Relaxed structures: WPt6Ni

One point defect at a time was put into WPt6Ni: W vacancy; H interstitial; B interstitial. The perfect cell has 32 atoms. Its lattice was held, and the atoms relaxed.

WPt6Ni (P4/mmm), spin-polarized, relaxed in r2SCAN+rVV10:
{"group": "P4/mmm", "cell": {"a": 3.907, "c": 7.675}, "sites": [["Ni", "1b", 0, 0, 0.5], ["Pt", "1c", 0.5, 0.5, 0], ["Pt", "1d", 0.5, 0.5, 0.5], ["Pt", "4i", 0, 0.5, 0.2485], ["W", "1a", 0, 0, 0]]}

A neutral W vacancy in WPt6Ni (P4/mmm), 32-atom cell, spin-polarized, relaxed in r2SCAN:
{"group": "I4/mmm", "cell": {"a": 7.843, "c": 15.403}, "sites": [["Ni", "4d", 0, 0.5, 0.25], ["Ni", "4e", 0, 0, 0.2471], ["Pt", "8f", 0.25, 0.25, 0.25], ["Pt", "8h", 0.2499, 0.2499, 0], ["Pt", "16n", 0, 0.2497, 0.3759], ["Pt", "16n", 0, 0.2506, 0.1238], ["W", "2b", 0, 0, 0.5], ["W", "4c", 0, 0.5, 0]]}

A neutral W vacancy in WPt6Ni (P4/mmm), 32-atom cell, spin-polarized, relaxed in PBEsol:
{"group": "I4/mmm", "cell": {"a": 7.769, "c": 15.388}, "sites": [["Ni", "4d", 0, 0.5, 0.25], ["Ni", "4e", 0, 0, 0.2479], ["Pt", "8f", 0.25, 0.25, 0.25], ["Pt", "8h", 0.2496, 0.2496, 0], ["Pt", "16n", 0, 0.2495, 0.1242], ["Pt", "16n", 0, 0.2506, 0.3752], ["W", "2b", 0, 0, 0.5], ["W", "4c", 0, 0.5, 0]]}

A neutral W vacancy in WPt6Ni (P4/mmm), 32-atom cell, spin-polarized, relaxed in r2SCAN+rVV10:
{"group": "I4/mmm", "cell": {"a": 7.815, "c": 15.35}, "sites": [["Ni", "4d", 0, 0.5, 0.25], ["Ni", "4e", 0, 0, 0.2474], ["Pt", "8f", 0.25, 0.25, 0.25], ["Pt", "8h", 0.2497, 0.2497, 0], ["Pt", "16n", 0, 0.2499, 0.3756], ["Pt", "16n", 0, 0.2501, 0.1239], ["W", "2b", 0, 0, 0.5], ["W", "4c", 0, 0.5, 0]]}

A neutral H interstitial in WPt6Ni (P4/mmm), 32-atom cell, spin-polarized, relaxed in r2SCAN:
{"group": "Immm", "cell": {"a": 7.843, "b": 7.843, "c": 15.403}, "sites": [["H", "2a", 0, 0, 0], ["Ni", "4e", 0.2414, 0.5, 0.5], ["Ni", "4f", 0.2491, 0, 0.5], ["Pt", "4g", 0, 0.2505, 0], ["Pt", "4h", 0, 0.2499, 0.5], ["Pt", "4i", 0, 0, 0.1285], ["Pt", "4i", 0, 0, 0.3739], ["Pt", "4j", 0, 0.5, 0.1254], ["Pt", "4j", 0, 0.5, 0.3735], ["Pt", "8l", 0, 0.2509, 0.2499], ["Pt", "16o", 0.2494, 0.2492, 0.3736], ["W", "8m", 0.249, 0.5, 0.2496]]}

A neutral H interstitial in WPt6Ni (P4/mmm), 32-atom cell, spin-polarized, relaxed in PBEsol:
{"group": "Immm", "cell": {"a": 7.769, "b": 7.769, "c": 15.388}, "sites": [["H", "2a", 0, 0, 0], ["Ni", "4e", 0.2453, 0.5, 0.5], ["Ni", "4f", 0.2483, 0, 0.5], ["Pt", "4g", 0, 0.2536, 0], ["Pt", "4h", 0, 0.2495, 0.5], ["Pt", "4i", 0, 0, 0.1279], ["Pt", "4i", 0, 0, 0.3745], ["Pt", "4j", 0, 0.5, 0.1254], ["Pt", "4j", 0, 0.5, 0.3747], ["Pt", "8l", 0, 0.251, 0.2501], ["Pt", "16o", 0.2495, 0.2494, 0.3744], ["W", "8m", 0.2491, 0.5, 0.2498]]}

A neutral H interstitial in WPt6Ni (P4/mmm), 32-atom cell, spin-polarized, relaxed in r2SCAN+rVV10:
{"group": "Immm", "cell": {"a": 7.815, "b": 7.815, "c": 15.35}, "sites": [["H", "2a", 0, 0, 0], ["Ni", "4e", 0.2419, 0.5, 0.5], ["Ni", "4f", 0.249, 0, 0.5], ["Pt", "4g", 0, 0.251, 0], ["Pt", "4h", 0, 0.2499, 0.5], ["Pt", "4i", 0, 0, 0.1283], ["Pt", "4i", 0, 0, 0.3742], ["Pt", "4j", 0, 0.5, 0.1253], ["Pt", "4j", 0, 0.5, 0.3738], ["Pt", "8l", 0, 0.2509, 0.25], ["Pt", "16o", 0.2495, 0.2493, 0.3738], ["W", "8m", 0.249, 0.5, 0.2496]]}

A neutral B interstitial in WPt6Ni (P4/mmm), 32-atom cell, spin-polarized, relaxed in r2SCAN:
{"group": "Immm", "cell": {"a": 7.843, "b": 7.843, "c": 15.403}, "sites": [["B", "2a", 0, 0, 0], ["Ni", "4e", 0.2461, 0.5, 0.5], ["Ni", "4f", 0.2444, 0, 0.5], ["Pt", "4g", 0, 0.2641, 0], ["Pt", "4h", 0, 0.2474, 0.5], ["Pt", "4i", 0, 0, 0.1334], ["Pt", "4i", 0, 0, 0.3726], ["Pt", "4j", 0, 0.5, 0.1273], ["Pt", "4j", 0, 0.5, 0.3754], ["Pt", "8l", 0, 0.2533, 0.2511], ["Pt", "16o", 0.2487, 0.249, 0.3733], ["W", "8m", 0.2459, 0.5, 0.2495]]}

A neutral B interstitial in WPt6Ni (P4/mmm), 32-atom cell, spin-polarized, relaxed in PBEsol:
{"group": "Immm", "cell": {"a": 7.769, "b": 7.769, "c": 15.388}, "sites": [["B", "2a", 0, 0, 0], ["Ni", "4e", 0.244, 0.5, 0.5], ["Ni", "4f", 0.2452, 0, 0.5], ["Pt", "4g", 0, 0.265, 0], ["Pt", "4h", 0, 0.2477, 0.5], ["Pt", "4i", 0, 0, 0.133], ["Pt", "4i", 0, 0, 0.3738], ["Pt", "4j", 0, 0.5, 0.1273], ["Pt", "4j", 0, 0.5, 0.3755], ["Pt", "8l", 0, 0.2525, 0.2513], ["Pt", "16o", 0.249, 0.2488, 0.374], ["W", "8m", 0.2467, 0.5, 0.2496]]}

A neutral B interstitial in WPt6Ni (P4/mmm), 32-atom cell, spin-polarized, relaxed in r2SCAN+rVV10:
{"group": "Immm", "cell": {"a": 7.815, "b": 7.815, "c": 15.35}, "sites": [["B", "2a", 0, 0, 0], ["Ni", "4e", 0.2458, 0.5, 0.5], ["Ni", "4f", 0.2445, 0, 0.5], ["Pt", "4g", 0, 0.2645, 0], ["Pt", "4h", 0, 0.2474, 0.5], ["Pt", "4i", 0, 0, 0.1334], ["Pt", "4i", 0, 0, 0.373], ["Pt", "4j", 0, 0.5, 0.1272], ["Pt", "4j", 0, 0.5, 0.3756], ["Pt", "8l", 0, 0.2532, 0.2512], ["Pt", "16o", 0.2488, 0.2491, 0.3736], ["W", "8m", 0.2461, 0.5, 0.2495]]}
